Relaxed structures from a DFT study of interstitial Li in Si2CN4 (Aea2)

They can include metastable forms and reference structures, such as a clean host or a free molecule. Learned potentials proposed many of the starting structures, and made any amorphous part.

A periodic cell (C12LiN48Si24, atomic moments summing to 0.5 μB), relaxed in r2SCAN:
85
Lattice="10.9346 0 0 5.4673 -6.963 -7.2743 5.4673 6.963 -7.2743" pbc="T T T"
C 10.984 -0.059 -14.317
C 16.371 0.083 -14.307
N 19.332 -1.191 -11.898
C 13.664 -0.002 -11.856
C 19.14 0.001 -11.934
N 18.956 1.193 -11.914
N 13.745 -1.204 -11.803
N 13.578 1.201 -11.839
Si 7.662 -4.128 -9.715
Si 13.127 -4.144 -9.687
Si 10.388 -2.806 -9.73
Si 15.869 -2.814 -9.698
Si 11.449 2.83 -9.669
Si 16.935 2.824 -9.711
Si 8.72 4.177 -9.71
Si 14.199 4.163 -9.693
N 10.743 -1.138 -9.593
N 16.238 -1.191 -9.412
C 10.891 0.041 -9.432
C 16.432 -0.002 -9.447
N 16.634 1.186 -9.411
N 11.019 1.23 -9.169
N 11.613 -3.723 -8.951
N 8.873 -3.13 -8.964
N 7.517 3.195 -8.954
N 12.979 3.171 -8.954
N 10.246 3.851 -8.953
N 17.087 -3.788 -8.949
N 14.353 -3.176 -8.949
N 15.708 3.763 -8.947
Si 6.001 -4.185 -7.282
Si 11.429 -4.06 -7.271
Si 8.696 -2.802 -7.276
Si 14.21 -2.825 -7.272
Si 7.707 2.835 -7.284
Si 13.124 2.827 -7.279
Si 15.89 4.097 -7.275
Si 10.401 4.234 -7.276
N 8.196 -1.176 -7.058
C 8.235 0.025 -7.079
N 8.334 1.244 -7.061
N 5.67 -5.826 -7.047
N 11.01 -5.681 -7.012
N 13.94 -1.172 -7.007
C 13.652 -0.003 -7.033
N 13.342 1.166 -7.01
N 5.371 5.707 -6.97
N 10.797 5.843 -6.99
Li 10.626 1.169 -6.846
N 11.586 3.19 -6.555
N 7.508 -3.802 -6.517
N 12.954 -3.742 -6.527
N 15.708 -3.239 -6.52
N 10.224 -3.07 -6.532
N 6.167 3.087 -6.537
N 14.365 3.751 -6.531
N 8.881 3.857 -6.528
C 10.837 -0.013 -5.007
Si 13.113 -4.132 -4.857
Si 14.19 4.131 -4.863
Si 7.687 -4.148 -4.832
Si 4.939 -2.876 -4.847
Si 10.405 -2.716 -4.828
Si 6 2.766 -4.849
Si 11.423 2.794 -4.841
Si 8.714 4.155 -4.834
N 10.983 1.214 -4.668
N 5.381 -1.262 -4.593
C 5.504 -0.062 -4.612
N 5.634 1.138 -4.575
N 10.779 -1.141 -4.42
N 6.136 -3.875 -4.088
N 11.598 -3.788 -4.112
N 3.413 -3.179 -4.101
N 8.87 -3.134 -4.097
N 7.513 3.14 -4.102
N 12.956 3.187 -4.114
N 4.773 3.752 -4.118
N 10.24 3.83 -4.103
N 2.882 -1.166 -2.175
C 2.742 0.03 -2.206
N 2.621 1.228 -2.166
N 8.351 -1.19 -2.077
C 8.168 0.001 -2.132
N 7.962 1.189 -2.108

A periodic cell (C12LiN48Si24, atomic moments summing to 0.5 μB), relaxed in r2SCAN:
85
Lattice="10.9346 0 0 5.4673 -6.963 -7.2743 5.4673 6.963 -7.2743" pbc="T T T"
C 10.945 -0.011 -14.313
C 16.359 0.047 -14.332
N 19.224 -1.143 -11.906
C 13.623 0.053 -11.852
C 19.124 0.058 -11.921
N 19.021 1.26 -11.883
N 13.827 -1.136 -11.812
N 13.415 1.241 -11.826
Si 7.727 -4.161 -9.703
Si 13.108 -4.104 -9.716
Si 15.886 -2.832 -9.699
Si 10.369 -2.672 -9.708
Si 16.934 2.823 -9.7
Si 11.405 2.954 -9.701
Si 14.194 4.168 -9.698
Si 8.654 4.307 -9.694
C 16.425 -0.013 -9.452
C 10.893 0.134 -9.468
N 16.241 -1.206 -9.394
N 10.824 -1.073 -9.431
N 16.609 1.179 -9.449
N 10.966 1.336 -9.445
N 17.097 -3.828 -8.968
N 11.565 -3.73 -8.988
N 14.352 -3.194 -8.961
N 8.851 -3.021 -8.961
N 7.505 3.214 -8.951
N 12.938 3.247 -8.954
N 10.215 3.96 -8.953
N 15.691 3.764 -8.95
Si 5.995 -4.155 -7.288
Si 11.432 -4.074 -7.291
Si 8.698 -2.752 -7.27
Si 14.185 -2.81 -7.295
Si 13.1 2.847 -7.286
Si 7.663 2.868 -7.275
Si 15.849 4.141 -7.279
Si 10.377 4.215 -7.258
N 11.003 -5.722 -7.247
N 13.816 -1.179 -7.06
C 13.636 0.014 -7.093
N 13.456 1.206 -7.076
N 5.65 -5.781 -6.991
C 8.208 0.056 -6.987
N 8.08 1.254 -6.995
N 5.294 5.761 -7.01
N 8.339 -1.141 -6.906
N 10.786 5.827 -6.86
N 7.497 -3.755 -6.529
N 12.948 -3.76 -6.541
N 15.694 -3.181 -6.548
N 10.22 -3.136 -6.526
N 6.123 3.159 -6.523
N 11.585 3.203 -6.534
N 14.329 3.801 -6.531
N 8.856 3.868 -6.521
Si 4.902 -2.755 -4.888
Si 14.157 4.194 -4.863
Si 7.64 -4.085 -4.845
Si 13.137 -4.084 -4.85
Si 10.396 -2.789 -4.846
N 5.288 -1.091 -4.798
Si 11.454 2.844 -4.848
Si 5.963 2.885 -4.837
Si 8.716 4.203 -4.84
N 10.791 -1.173 -4.597
C 10.945 0.022 -4.609
C 5.412 0.087 -4.617
N 11.088 1.218 -4.571
N 5.547 1.28 -4.371
N 11.606 -3.782 -4.108
N 6.132 -3.666 -4.102
N 3.396 -3.075 -4.11
N 8.876 -3.137 -4.101
N 7.491 3.223 -4.108
N 12.967 3.21 -4.106
N 10.231 3.816 -4.106
N 4.759 3.899 -4.11
C 3.197 0.046 -2.253
N 2.614 -1.087 -2.197
N 8.433 -1.142 -2.158
C 8.152 0.027 -2.198
N 7.83 1.195 -2.179
N 2.972 1.304 -2.213
Li 5.006 1.261 -2.221

A periodic cell (C12LiN48Si24, charge -1), relaxed in r2SCAN:
85
Lattice="10.9346 0 0 5.4673 -6.963 -7.2743 5.4673 6.963 -7.2743" pbc="T T T"
C 16.505 -0.056 -14.336
C 10.876 0.003 -14.341
N 19.103 1.21 -12.119
C 19.142 0.014 -12.011
N 13.865 -1.215 -11.909
C 13.63 -0.033 -11.917
N 13.389 1.15 -11.878
N 19.102 -1.189 -11.763
N 17.059 3.015 -11.375
Li 17.649 -0.42 -10.2
Si 7.633 -4.186 -9.706
Si 13.071 -4.183 -9.738
Si 10.352 -2.793 -9.708
Si 15.808 -2.835 -9.697
Si 16.84 2.616 -9.654
Si 11.444 2.857 -9.723
Si 8.656 4.088 -9.681
Si 14.2 4.133 -9.731
C 10.906 0.024 -9.463
N 11.122 1.209 -9.469
N 10.662 -1.158 -9.412
N 16.102 -1.229 -9.37
N 16.484 1.014 -9.357
N 11.566 -3.776 -8.985
N 17.057 -3.818 -8.971
N 14.321 -3.332 -8.98
N 8.838 -3.185 -8.968
N 7.48 3.04 -8.962
N 12.92 3.279 -8.984
N 10.199 3.773 -8.965
N 15.705 3.769 -8.981
C 15.758 -0.026 -8.928
C 14.517 0.084 -7.867
N 14.128 1.303 -7.588
Si 14.187 -2.667 -7.374
N 14.007 -1.025 -7.374
Si 13.26 2.68 -7.374
Si 5.929 -4.136 -7.29
Si 11.467 -4.145 -7.307
Si 8.694 -2.876 -7.278
Si 7.647 2.772 -7.271
Si 10.448 4.066 -7.285
Si 15.844 4.134 -7.307
N 11.245 -5.825 -7.052
N 5.538 -5.762 -7.031
N 8.36 -1.238 -7.001
C 8.167 -0.047 -6.986
N 10.847 5.711 -7.012
N 16.208 5.768 -7.033
N 7.973 1.142 -6.918
N 11.657 3.018 -6.578
N 7.461 -3.824 -6.543
N 12.933 -3.631 -6.547
N 10.194 -3.282 -6.535
N 15.669 -3.153 -6.539
N 6.137 3.19 -6.542
N 8.903 3.735 -6.548
N 14.322 3.821 -6.539
Si 7.617 -4.169 -4.865
Si 13.122 -4.098 -4.906
Si 10.4 -2.933 -4.856
Si 4.886 -2.792 -4.874
Si 11.46 2.725 -4.883
Si 5.94 2.851 -4.874
Si 8.73 4.102 -4.873
Si 14.137 4.142 -4.874
N 10.837 -1.309 -4.637
N 5.244 -1.158 -4.582
C 10.977 -0.11 -4.634
C 5.364 0.042 -4.627
N 11.112 1.091 -4.565
N 5.488 1.243 -4.6
N 6.109 -3.765 -4.129
N 3.379 -3.165 -4.094
N 8.866 -3.228 -4.127
N 12.965 3.123 -4.115
N 7.468 3.171 -4.134
N 10.245 3.73 -4.132
N 4.74 3.862 -4.125
C 8.146 -0.027 -2.285
N 7.77 1.116 -2.277
N 8.514 -1.171 -2.245
C 2.661 -0.055 -2.162
N 2.566 1.15 -2.159
N 2.754 -1.258 -2.099

A periodic cell (C12LiN48Si24, charge -2, atomic moments summing to 0.5 μB), relaxed in r2SCAN:
85
Lattice="10.9346 0 0 5.4673 -6.963 -7.2743 5.4673 6.963 -7.2743" pbc="T T T"
C 10.946 -0.023 -14.3
C 16.325 0.055 -14.293
N 19.39 -1.14 -11.916
C 19.085 0.021 -11.929
N 18.769 1.18 -11.896
N 13.764 -1.207 -11.8
C 13.614 -0.01 -11.843
N 13.461 1.188 -11.82
Si 7.812 -4.237 -9.762
Si 8.734 4.316 -9.753
Si 13.119 -4.141 -9.676
Si 15.925 -2.862 -9.688
Si 10.379 -2.786 -9.688
Si 11.417 2.864 -9.693
Si 16.956 2.853 -9.683
Si 14.182 4.132 -9.677
N 16.325 -1.216 -9.454
C 10.907 0.035 -9.463
C 16.485 -0.015 -9.467
N 11.033 1.234 -9.458
N 10.806 -1.165 -9.418
N 16.631 1.187 -9.434
N 17.137 -3.893 -8.97
N 11.612 -3.745 -8.931
N 14.378 -3.185 -8.945
N 8.867 -3.103 -8.931
N 12.951 3.179 -8.941
N 7.501 3.318 -8.932
N 10.219 3.826 -8.932
N 15.685 3.754 -8.928
C 8.24 0.016 -7.409
Si 6.014 -4.164 -7.27
Si 11.417 -4.087 -7.262
Si 14.21 -2.817 -7.27
Si 8.67 -2.712 -7.262
Si 7.651 2.789 -7.268
Si 13.096 2.84 -7.263
Si 10.348 4.185 -7.267
Si 15.875 4.107 -7.247
N 11.002 -5.709 -6.99
N 13.831 -1.178 -7.042
C 13.641 0.013 -7.043
N 13.443 1.202 -7
N 5.333 5.743 -7.034
N 10.723 5.819 -6.974
N 5.611 -5.787 -6.949
N 7.968 1.176 -6.92
N 8.184 -1.152 -6.829
N 7.523 -3.809 -6.516
N 12.956 -3.76 -6.529
N 15.728 -3.159 -6.525
N 10.222 -3.089 -6.515
N 6.116 3.119 -6.481
N 11.584 3.222 -6.524
N 8.847 3.81 -6.503
N 14.333 3.794 -6.527
Li 6.769 -0.17 -5.562
Si 7.636 -4.135 -4.836
Si 13.092 -4.128 -4.847
Si 10.365 -2.769 -4.834
Si 4.896 -2.737 -4.819
Si 5.906 2.69 -4.783
Si 11.456 2.869 -4.844
Si 8.672 4.12 -4.825
Si 14.204 4.176 -4.848
C 10.927 0.039 -4.58
N 11.151 1.222 -4.59
N 5.208 -1.129 -4.544
N 10.7 -1.144 -4.51
N 5.52 1.119 -4.438
N 6.134 -3.741 -4.091
N 11.585 -3.739 -4.091
N 3.408 -3.263 -4.107
N 8.863 -3.178 -4.079
N 7.474 3.126 -4.08
N 12.935 3.303 -4.109
N 4.777 3.846 -4.096
N 10.204 3.782 -4.089
C 4.839 0.044 -4.046
C 3.589 0.117 -2.961
N 3.169 1.324 -2.67
N 3.107 -1.005 -2.462
N 8.343 -1.196 -2.142
C 8.179 -0.001 -2.14
N 8.019 1.193 -2.074

A periodic cell (C12LiN48Si24, charge -2, atomic moments summing to 0.5 μB), relaxed in r2SCAN:
85
Lattice="10.9346 0 0 5.4673 -6.963 -7.2743 5.4673 6.963 -7.2743" pbc="T T T"
C 10.963 0.022 -14.321
C 17.191 -0.026 -13.649
C 18.435 -0.024 -12.545
N 19.001 -1.139 -12.123
N 18.887 1.13 -12.052
N 13.468 1.245 -11.862
N 13.914 -1.123 -11.756
C 13.693 0.061 -11.84
Li 9.287 0.192 -10.83
Si 7.704 -4.12 -9.708
Si 13.12 -4.107 -9.708
Si 15.894 -2.832 -9.709
Si 10.406 -2.698 -9.704
Si 16.982 2.828 -9.689
Si 11.435 2.852 -9.678
Si 14.216 4.147 -9.688
Si 8.771 4.162 -9.683
N 10.531 -1.034 -9.586
N 10.834 1.281 -9.619
N 16.285 -1.2 -9.463
C 16.452 -0.005 -9.469
C 11.18 0.059 -9.364
N 16.621 1.189 -9.41
N 11.613 -3.756 -8.952
N 17.109 -3.792 -8.95
N 14.379 -3.18 -8.96
N 12.998 3.167 -8.955
N 15.744 3.787 -8.953
N 8.891 -3.135 -8.948
N 7.561 3.18 -8.922
N 10.305 3.951 -8.912
Si 6.022 -4.116 -7.268
Si 8.769 -2.8 -7.273
Si 14.227 -2.784 -7.291
Si 13.145 2.826 -7.274
Si 15.885 4.152 -7.279
Si 11.509 -4.229 -7.246
Si 7.748 2.889 -7.235
Si 10.544 4.354 -7.193
N 14.008 -1.129 -7.134
C 13.766 0.044 -7.088
N 5.331 5.792 -7.054
N 5.667 -5.747 -6.984
N 8.435 -1.147 -6.987
C 8.291 0.054 -6.992
N 13.571 1.225 -6.967
N 11.364 -5.826 -6.864
N 8.14 1.254 -6.931
N 11.177 5.778 -6.67
N 14.377 3.795 -6.557
N 7.522 -3.732 -6.516
N 12.988 -3.632 -6.523
N 10.253 -3.233 -6.52
N 15.738 -3.152 -6.528
N 11.614 3.089 -6.543
N 6.192 3.216 -6.524
N 8.935 3.932 -6.52
Si 13.144 -4.193 -4.897
Si 10.44 -2.842 -4.86
Si 11.479 2.807 -4.858
Si 14.1 4.279 -4.906
Si 7.673 -4.077 -4.836
Si 4.927 -2.786 -4.846
Si 5.96 2.909 -4.843
Si 8.755 4.211 -4.837
N 10.814 -1.201 -4.679
N 5.176 -1.114 -4.629
C 10.972 -0.009 -4.623
C 5.396 0.074 -4.625
N 5.61 1.263 -4.575
N 11.129 1.182 -4.504
N 11.653 -3.767 -4.077
N 6.187 -3.668 -4.083
N 3.45 -3.232 -4.077
N 8.919 -3.147 -4.093
N 12.987 3.183 -4.103
N 7.494 3.257 -4.105
N 10.251 3.768 -4.098
N 4.731 3.898 -4.133
N 2.801 -1.185 -2.254
N 8.025 1.208 -2.251
N 8.412 -1.173 -2.15
C 2.725 0.018 -2.222
C 8.21 0.017 -2.219
N 2.62 1.218 -2.146

A periodic cell (C12LiN48Si24, charge -3), relaxed in r2SCAN:
85
Lattice="10.9346 0 0 5.4673 -6.963 -7.2743 5.4673 6.963 -7.2743" pbc="T T T"
C 10.894 0.021 -14.288
C 17.142 -0.079 -13.759
C 18.331 -0.079 -12.604
N 18.726 -1.241 -12.074
N 18.735 1.063 -12.078
C 13.658 0.021 -11.862
N 13.894 -1.161 -11.827
N 13.402 1.201 -11.838
Li 17.768 -0.221 -10.428
Si 7.649 -4.174 -9.674
Si 13.079 -4.124 -9.71
Si 10.359 -2.775 -9.685
Si 15.843 -2.783 -9.664
Si 11.442 2.907 -9.675
Si 8.699 4.087 -9.672
Si 14.214 4.16 -9.689
Si 16.872 2.67 -9.615
N 11.082 1.25 -9.466
N 16.212 -1.179 -9.385
N 10.687 -1.132 -9.369
C 10.892 0.059 -9.444
N 16.526 1.075 -9.31
N 14.337 -3.27 -8.958
N 12.94 3.283 -8.961
N 11.572 -3.772 -8.945
N 17.071 -3.796 -8.928
N 8.851 -3.167 -8.928
C 15.834 0.004 -8.916
N 7.51 3.097 -8.908
N 15.727 3.818 -8.946
N 10.238 3.858 -8.903
C 14.572 0.103 -7.861
N 14.157 1.316 -7.608
Si 5.955 -4.113 -7.25
Si 14.202 -2.642 -7.333
N 14.073 -0.999 -7.341
Si 13.274 2.676 -7.347
Si 15.847 4.143 -7.265
Si 11.514 -4.245 -7.24
Si 8.739 -2.85 -7.241
Si 7.703 2.839 -7.222
Si 10.564 4.237 -7.193
N 11.341 -5.865 -6.967
N 5.587 -5.746 -6.974
N 8.411 -1.193 -6.973
C 8.23 0.003 -6.953
N 5.274 5.789 -6.998
N 8.053 1.196 -6.874
N 11.102 5.737 -6.801
N 11.675 2.964 -6.557
N 7.481 -3.771 -6.502
N 12.967 -3.573 -6.518
N 10.221 -3.296 -6.503
N 15.692 -3.141 -6.506
N 6.171 3.23 -6.502
N 8.946 3.825 -6.513
N 14.354 3.779 -6.518
Si 13.073 -4.235 -4.909
Si 11.48 2.747 -4.855
Si 14.02 4.257 -4.893
Si 7.628 -4.116 -4.823
Si 10.419 -2.906 -4.834
Si 4.854 -2.794 -4.835
Si 5.917 2.913 -4.832
Si 8.764 4.158 -4.839
N 10.802 -1.261 -4.665
N 5.13 -1.122 -4.555
C 10.949 -0.068 -4.603
C 5.322 0.073 -4.596
N 5.516 1.268 -4.574
N 11.082 1.128 -4.477
N 6.128 -3.698 -4.086
N 3.387 -3.296 -4.067
N 8.878 -3.183 -4.092
N 12.985 3.092 -4.075
N 7.464 3.249 -4.107
N 10.26 3.745 -4.085
N 4.696 3.929 -4.11
N 11.593 -3.857 -4.031
C 8.173 0.014 -2.265
N 7.889 1.18 -2.304
N 2.76 -1.243 -2.217
N 8.469 -1.152 -2.198
C 2.676 -0.04 -2.165
N 2.566 1.162 -2.067

A periodic cell (C12LiN48Si24, charge -3), relaxed in r2SCAN:
85
Lattice="10.9346 0 0 5.4673 -6.963 -7.2743 5.4673 6.963 -7.2743" pbc="T T T"
C 10.967 0.008 -14.258
N 19.384 -1.202 -11.869
C 19.141 -0.025 -11.909
N 18.917 1.155 -11.879
N 13.861 -1.14 -11.771
C 13.732 0.062 -11.824
N 13.593 1.261 -11.802
Si 8.603 4.24 -9.757
Si 7.648 -4.319 -9.731
Si 13.121 -4.185 -9.652
Si 10.366 -2.823 -9.681
Si 15.894 -2.84 -9.668
Si 16.915 2.839 -9.653
Si 11.407 2.874 -9.669
Si 14.122 4.295 -9.598
N 10.527 -1.136 -9.483
C 10.794 0.041 -9.486
N 16.236 -1.19 -9.412
C 16.378 0.009 -9.405
N 11.039 1.223 -9.447
N 16.512 1.207 -9.33
N 10.161 3.849 -8.978
N 17.116 -3.779 -8.907
N 11.655 -3.619 -8.927
N 8.895 -3.328 -8.921
N 14.383 -3.215 -8.925
N 7.511 3.15 -8.915
N 12.95 3.152 -8.928
N 15.691 3.824 -8.918
N 11.4 5.711 -7.425
N 11.362 -5.876 -7.291
Si 11.507 -4.231 -7.295
Si 8.798 -2.856 -7.257
Si 14.214 -2.839 -7.257
Si 7.758 2.875 -7.25
Si 15.886 4.146 -7.25
Si 10.55 4.306 -7.324
Si 6.041 -4.128 -7.241
Si 13.102 2.821 -7.246
N 8.427 -1.177 -7.098
N 13.868 -1.192 -7.05
C 8.301 0.027 -7.044
C 13.676 -0.003 -7.033
N 13.498 1.188 -6.968
N 5.327 5.777 -6.95
N 5.666 -5.76 -6.937
N 8.163 1.229 -6.941
N 12.997 -3.764 -6.491
N 7.541 -3.744 -6.471
N 10.297 -3.201 -6.459
N 15.742 -3.167 -6.508
N 11.59 3.124 -6.485
N 6.204 3.195 -6.504
N 14.374 3.755 -6.509
N 8.948 3.936 -6.531
Si 13.114 -4.167 -4.833
Si 7.729 -4.063 -4.784
Si 4.93 -2.841 -4.823
Si 10.475 -2.689 -4.752
Si 11.466 2.727 -4.785
Si 6.047 2.828 -4.83
Si 14.209 4.121 -4.838
Si 8.78 4.19 -4.83
N 5.237 -1.186 -4.567
C 5.46 -0.002 -4.606
N 5.689 1.183 -4.615
N 10.877 -1.124 -4.35
N 11.093 1.163 -4.325
N 6.183 -3.759 -4.074
N 11.604 -3.848 -4.064
N 3.453 -3.285 -4.108
N 7.557 3.192 -4.085
N 12.99 3.217 -4.093
N 4.8 3.767 -4.09
N 10.272 3.798 -4.071
N 8.892 -3.044 -4.032
C 11.55 -0.039 -3.98
Li 9.318 0.176 -3.441
C 12.829 -0.112 -2.925
N 2.331 -1.312 -2.658
N 2.354 1.007 -2.397
N 7.934 1.152 -2.153
N 8.258 -1.092 -2.006
C 7.589 -0.01 -1.61
C 6.352 -0.054 -0.492

A periodic cell (C12LiN48Si24, charge -4, atomic moments summing to 0.5 μB), relaxed in r2SCAN:
85
Lattice="10.9346 0 0 5.4673 -6.963 -7.2743 5.4673 6.963 -7.2743" pbc="T T T"
C 21.26 0.041 -13.749
C 20.015 0.082 -12.636
N 19.59 1.278 -12.293
N 19.56 -1.059 -12.159
C 13.707 0.019 -11.876
N 13.89 -1.173 -11.844
N 13.512 1.209 -11.817
Si 13.123 -4.091 -9.707
Si 15.936 -2.882 -9.665
Si 10.376 -2.78 -9.711
Si 16.983 2.8 -9.717
Si 11.482 2.865 -9.721
Si 14.257 4.165 -9.713
Si 8.728 4.285 -9.652
Si 7.762 -4.305 -9.623
N 10.707 -1.134 -9.476
C 10.961 0.039 -9.523
N 11.24 1.209 -9.504
N 16.318 -1.235 -9.411
C 16.443 -0.035 -9.445
N 16.552 1.17 -9.404
N 11.649 -3.658 -8.985
N 14.382 -3.182 -8.959
N 8.868 -3.09 -8.951
N 7.544 3.152 -8.968
N 13.011 3.228 -8.974
N 10.253 3.737 -8.977
N 15.765 3.802 -8.963
N 17.097 -3.893 -8.916
N 10.518 -5.626 -7.436
Si 10.39 4.359 -7.352
Si 11.323 -4.238 -7.35
Si 14.148 -2.852 -7.277
Si 8.722 -2.819 -7.267
Si 7.695 2.863 -7.286
Si 13.101 2.857 -7.289
Si 15.863 4.223 -7.255
N 10.616 5.971 -7.27
Si 5.934 -4.274 -7.214
N 13.777 -1.196 -7.068
C 13.545 -0.012 -7.101
N 13.297 1.17 -7.095
C 8.158 0.008 -7.014
N 8.014 1.207 -7.014
N 16.146 5.844 -7.014
N 5.524 -5.835 -6.851
N 8.287 -1.19 -6.944
N 12.899 -3.812 -6.587
N 7.494 -3.794 -6.522
N 10.259 -3.079 -6.527
N 15.694 -3.123 -6.541
N 6.184 3.242 -6.532
N 11.63 3.339 -6.533
N 14.393 3.653 -6.538
N 8.926 3.773 -6.516
Si 13.284 -4.272 -4.935
Si 7.687 -4.121 -4.86
Si 4.896 -2.795 -4.855
Si 10.495 -2.84 -4.86
Si 6.017 2.872 -4.863
Si 11.545 2.885 -4.869
Si 8.789 4.151 -4.863
Si 14.234 4.257 -4.901
N 5.677 1.224 -4.65
N 11.164 1.205 -4.711
N 5.299 -1.156 -4.599
C 5.478 0.034 -4.641
C 11.036 0.004 -4.64
N 10.89 -1.197 -4.525
N 11.683 -3.899 -4.141
N 6.178 -3.718 -4.117
N 8.942 -3.171 -4.113
N 3.387 -3.097 -4.096
N 7.546 3.207 -4.118
N 13.034 3.23 -4.068
N 4.796 3.794 -4.101
N 10.28 3.763 -4.078
N 8.434 -1.152 -2.23
C 8.2 0.032 -2.224
N 7.977 1.216 -2.195
N 2.683 1.139 -1.901
N 2.88 -1.183 -1.809
C 3.437 0.052 -1.497
Li 1.267 -0.164 -0.972
C 4.599 0.129 -0.528

A periodic cell (C12LiN48Si24, charge -5), relaxed in r2SCAN:
85
Lattice="10.9346 0 0 5.4673 -6.963 -7.2743 5.4673 6.963 -7.2743" pbc="T T T"
C 10.84 0.008 -14.322
N 13.83 -1.212 -12.007
C 13.623 -0.032 -11.946
C 19.145 -0.014 -11.864
N 19.283 -1.218 -11.841
N 13.378 1.141 -11.821
N 19.022 1.193 -11.823
Si 13.254 -4.26 -9.759
Si 14.251 4.277 -9.773
Si 10.451 -2.86 -9.681
Si 15.906 -2.842 -9.675
Si 11.53 2.833 -9.708
Si 16.974 2.864 -9.701
Si 8.81 4.238 -9.666
Si 7.813 -4.239 -9.604
N 10.951 -1.229 -9.555
C 11.113 -0.034 -9.53
C 16.457 -0.002 -9.454
N 11.314 1.155 -9.477
N 16.619 1.194 -9.515
N 16.283 -1.195 -9.349
N 11.682 -3.853 -8.977
N 17.143 -3.835 -8.942
N 14.364 -3.151 -8.946
N 8.889 -2.994 -8.92
N 7.547 3.222 -8.934
N 13.009 3.301 -8.942
N 10.267 3.651 -8.938
N 15.717 3.756 -8.935
Si 6.025 -4.165 -7.271
Si 11.296 -4.242 -7.306
Si 14.148 -2.881 -7.277
Si 13.087 2.847 -7.275
Si 15.822 4.145 -7.274
Si 10.373 4.196 -7.283
N 10.607 -5.736 -7.243
Si 8.658 -2.627 -7.189
Si 7.636 2.713 -7.236
N 10.521 5.847 -7.184
C 13.619 -0.026 -7.071
N 13.466 1.172 -7.128
N 5.66 -5.79 -6.977
N 13.789 -1.223 -6.978
N 16.007 5.809 -7.037
N 7.738 1.094 -6.917
N 7.954 -1.224 -6.657
N 15.682 -3.246 -6.551
N 7.548 -3.876 -6.548
N 12.922 -3.87 -6.539
N 10.248 -3.034 -6.519
N 11.604 3.193 -6.47
N 6.156 3.326 -6.524
N 8.906 3.65 -6.506
N 14.335 3.73 -6.486
C 7.401 -0.061 -6.39
C 6.135 -0.032 -5.282
Si 7.681 -4.172 -4.867
Si 5.026 -2.718 -4.916
N 5.507 -1.133 -4.888
Si 6.027 2.772 -4.892
Si 8.758 4.105 -4.866
Si 13.163 -4.106 -4.843
Si 10.402 -2.687 -4.818
N 5.695 1.128 -4.786
Si 11.398 2.677 -4.763
Si 14.171 4.07 -4.798
N 10.67 -1.124 -4.404
N 10.865 1.186 -4.372
N 6.17 -3.768 -4.109
N 11.656 -3.728 -4.097
N 8.924 -3.311 -4.107
N 3.473 -3.097 -4.121
N 7.49 3.253 -4.106
N 4.764 3.701 -4.079
N 10.283 3.88 -4.087
C 10.297 0.06 -3.987
N 12.988 3.072 -4.045
Li 4.179 0.122 -3.766
C 9.03 0.089 -2.897
N 8.564 1.268 -2.565
N 8.569 -1.054 -2.42
N 3.214 -1.067 -2.175
N 2.987 1.225 -1.999
C 3.496 0.08 -1.56
C 4.67 0.062 -0.364

A periodic cell (C12LiN48Si24, charge +1), relaxed in r2SCAN:
85
Lattice="10.9346 0 0 5.4673 -6.963 -7.2743 5.4673 6.963 -7.2743" pbc="T T T"
C 16.357 0.02 -14.416
C 10.935 -0.012 -14.31
N 18.897 1.119 -12.071
N 13.846 -1.178 -11.857
C 19.045 -0.059 -11.917
C 13.686 0.017 -11.915
N 13.536 1.213 -11.904
N 19.166 -1.249 -11.645
Si 10.358 -2.816 -9.754
Si 7.635 -4.275 -9.748
Si 13.126 -4.097 -9.737
Si 15.883 -2.858 -9.747
Si 11.459 2.819 -9.736
Si 16.873 2.786 -9.737
Si 8.681 4.043 -9.739
Si 14.181 4.191 -9.738
Li 7.817 -1.328 -9.504
N 16.538 -1.274 -9.502
N 10.469 -1.142 -9.486
C 16.428 -0.054 -9.536
C 10.867 0.005 -9.506
N 16.429 1.146 -9.508
N 11.213 1.156 -9.469
N 17.055 -3.888 -8.992
N 11.604 -3.716 -8.996
N 8.816 -3.208 -9.03
N 14.343 -3.092 -9.006
N 7.478 3.043 -8.986
N 12.95 3.242 -8.987
N 10.199 3.729 -8.987
N 15.69 3.784 -8.983
Si 5.949 -4.169 -7.294
Si 11.432 -4.119 -7.333
Si 8.683 -2.86 -7.331
Si 14.174 -2.771 -7.316
N 8.205 -1.212 -7.345
Si 7.635 2.792 -7.283
Si 13.117 2.868 -7.318
Si 10.368 4.147 -7.324
Si 15.856 4.144 -7.301
N 11.042 -5.745 -7.106
C 8.129 -0.019 -7.11
C 13.675 0.053 -7.082
N 13.556 1.254 -7.073
N 5.373 5.75 -7.051
N 10.739 5.786 -7.124
N 5.565 -5.775 -6.951
N 13.805 -1.146 -7.036
N 8.029 1.164 -6.922
N 7.474 -3.793 -6.563
N 12.944 -3.754 -6.584
N 10.201 -3.154 -6.582
N 15.686 -3.151 -6.571
N 6.107 3.126 -6.559
N 11.591 3.181 -6.571
N 8.846 3.8 -6.572
N 14.314 3.864 -6.558
Si 13.091 -4.17 -4.929
Si 7.652 -4.137 -4.883
Si 4.898 -2.84 -4.88
Si 10.38 -2.833 -4.894
Si 5.967 2.796 -4.874
Si 11.422 2.79 -4.907
Si 14.15 4.117 -4.871
Si 8.705 4.154 -4.889
C 10.918 -0.027 -4.673
N 11.022 1.173 -4.652
N 5.196 -1.204 -4.577
N 10.812 -1.227 -4.637
C 5.407 -0.016 -4.603
N 5.613 1.172 -4.565
N 6.131 -3.798 -4.139
N 11.582 -3.842 -4.147
N 3.388 -3.268 -4.14
N 8.859 -3.143 -4.142
N 12.95 3.094 -4.144
N 7.485 3.186 -4.142
N 4.745 3.788 -4.148
N 10.225 3.777 -4.147
N 2.766 -1.312 -2.2
N 8.413 -1.13 -2.214
C 2.679 -0.112 -2.224
C 8.217 0.06 -2.208
N 2.594 1.093 -2.184
N 8.027 1.25 -2.141
